Monoclinic Nb6AlIn2C3 from first principles

Nb6AlIn2C3 was derived from Nb2GaC (R3m) by replacing Ga by In, then replacing 33.3% of the In by Al in an ordered pattern.

The geometry is from r2SCAN (500 eV cutoff) under symmetry constraints. Values from the hybrid HSE06, PBEsol and the machine-learned potential PET-MAD-S 1.6 follow a separate relaxation.

Computing times, on virtual CPUs of a shared Intel Xeon server
Method | k-points | One run
r2SCAN | 7×7×5 | 4.1 min on 1 CPU
PBEsol | 7×7×5 | 2.6 min on 1 CPU
r2SCAN+SOC | 7×7×5 | 5.3 min on 2 CPUs
HSE06 | 7×7×5 | 2.4 min on 8 CPUs
PET-MAD-S 1.6 | n/a | under 1 s on 1 CPU
One run is the wall time to compute the 12-atom cell from scratch, at fixed geometry with those k-points, plus any analysis of its bands, orbitals and charges, which differs between methods.

The formation energy's elemental references include diamond-cubic C. HSE06 tends to make a metal's bands too wide and its moments too large, so a GGA is often nearer to measurement. The density of states is a broadened average over interpolated bands, and can be 20% or more from the value at the Fermi level itself.

Property | r2SCAN | HSE06 | PBEsol | PET-MAD-S 1.6
Formation energy (eV/atom) | −0.564 | −0.598 | −0.531 | −0.551
Volume per atom (Å³) | 15.38 | 15.20 | 15.09 | 15.34
Bulk modulus (GPa) | n/a | n/a | 176 | 149
Density of states within 0.4 eV of E_F (states/eV per atom) | 0.37 | 0.31 | 0.38 | n/a
Shear modulus (GPa) | n/a | n/a | 114 | 87
Debye temperature from elasticity (K) | n/a | n/a | 510 | 448

It has no band gap in r2SCAN, and the states at the Fermi level are mainly Nb d. It has none in HSE06 either.

At 0 K, r2SCAN finds no imaginary vibration at the zone centre. Its r2SCAN energy of mixing from Nb2InC and Nb2AlC in the R3m structure is +10 meV/atom.

Monoclinic, Cm (No. 8), with a = 5.436 Å, b = 9.417 Å, c = 7.435 Å, β = 104.1°
C 4b (0.107, 0.167, 0.821), 2a (0.608, 0, 0.823)
Al 2a (0.439, 0, 0.318)
In 4b (0.440, 1/3, 0.320)
Nb 2a (0.000, 0, 0.991), 4b (0.496, 0.166, 0.991), 4b (0.216, 0.334, 0.652), 2a (0.219, 0, 0.651)